Relaxed structures: SiC

One point defect at a time was put into SiC: C vacancy (site 1 of 2); Si-on-C antisite (site 1 of 2). The perfect cell has 32 atoms. Its lattice was held, and the atoms relaxed.

A neutral C vacancy (site 1 of 2) in SiC (P63mc), 32-atom cell, relaxed in PBEsol (GPAW):
{"group": "P3m1", "cell": {"a": 6.167, "c": 10.094}, "sites": [["C", "1b", "1/3", "2/3", 0.7508], ["C", "1c", "2/3", "1/3", 0.4995], ["C", "1c", "2/3", "1/3", 0.9982], ["C", "3d", 0.1666, 0.3331, 0.4996], ["C", "3d", 0.1666, 0.3332, 0.0004], ["C", "3d", 0.333, 0.1665, 0.75], ["C", "3d", 0.5018, 0.0036, 0.2482], ["Si", "1a", 0, 0, 0.0666], ["Si", "1b", "1/3", "2/3", 0.5625], ["Si", "1c", "2/3", "1/3", 0.3125], ["Si", "1c", "2/3", "1/3", 0.8113], ["Si", "3d", 0.1663, 0.3325, 0.8127], ["Si", "3d", 0.1712, 0.3424, 0.3128], ["Si", "3d", 0.3332, 0.1666, 0.5624], ["Si", "3d", 0.5001, 0.0003, 0.0608]]}

A neutral Si-on-C antisite (site 1 of 2) in SiC (P63mc), 32-atom cell, relaxed in PBEsol (GPAW):
{"group": "P3m1", "cell": {"a": 6.167, "c": 10.094}, "sites": [["C", "1b", "1/3", "2/3", 0.751], ["C", "1c", "2/3", "1/3", 0.0014], ["C", "1c", "2/3", "1/3", 0.4985], ["C", "3d", 0.1696, 0.3392, 0.5071], ["C", "3d", 0.1704, 0.3407, 0.9927], ["C", "3d", 0.3344, 0.1672, 0.7502], ["C", "3d", 0.5, 0, 0.2496], ["Si", "1a", 0, 0, 0.0334], ["Si", "1a", 0, 0, 0.2464], ["Si", "1b", "1/3", "2/3", 0.5704], ["Si", "1c", "2/3", "1/3", 0.3112], ["Si", "1c", "2/3", "1/3", 0.8133], ["Si", "3d", 0.002, 0.501, 0.0615], ["Si", "3d", 0.1684, 0.3368, 0.8088], ["Si", "3d", 0.1832, 0.3664, 0.3227], ["Si", "3d", 0.3348, 0.1674, 0.563]]}
